Relaxed structures: CdZn5O6

In CdZn5O6, every O atom was replaced by Se or Te. Each began in the structure of CdZn5O6, and the atoms and the lattice relaxed within its symmetry.

CdZn5O6 (P3m1), relaxed in r2SCAN:
{"group": "P3m1", "cell": {"a": 3.275, "c": 16.102}, "sites": [["Cd", "1a", 0, 0, 0.8375], ["O", "1a", 0, 0, 0.2956], ["O", "1a", 0, 0, 0.6165], ["O", "1a", 0, 0, 0.9748], ["O", "1c", "2/3", "1/3", 0.1353], ["O", "1c", "2/3", "1/3", 0.4561], ["O", "1c", "2/3", "1/3", 0.7755], ["Zn", "1a", 0, 0, 0.1734], ["Zn", "1a", 0, 0, 0.4943], ["Zn", "1c", "2/3", "1/3", 0.013], ["Zn", "1c", "2/3", "1/3", 0.3338], ["Zn", "1c", "2/3", "1/3", 0.6546]]}

CdZn5Se6 (P3m1), relaxed in r2SCAN:
{"group": "P3m1", "cell": {"a": 4.046, "c": 20.07}, "sites": [["Cd", "1a", 0, 0, 0.8373], ["Se", "1a", 0, 0, 0.2941], ["Se", "1a", 0, 0, 0.6195], ["Se", "1a", 0, 0, 0.9688], ["Se", "1c", "2/3", "1/3", 0.1315], ["Se", "1c", "2/3", "1/3", 0.4568], ["Se", "1c", "2/3", "1/3", 0.7812], ["Zn", "1a", 0, 0, 0.1717], ["Zn", "1a", 0, 0, 0.497], ["Zn", "1c", "2/3", "1/3", 0.0091], ["Zn", "1c", "2/3", "1/3", 0.3344], ["Zn", "1c", "2/3", "1/3", 0.6593]]}
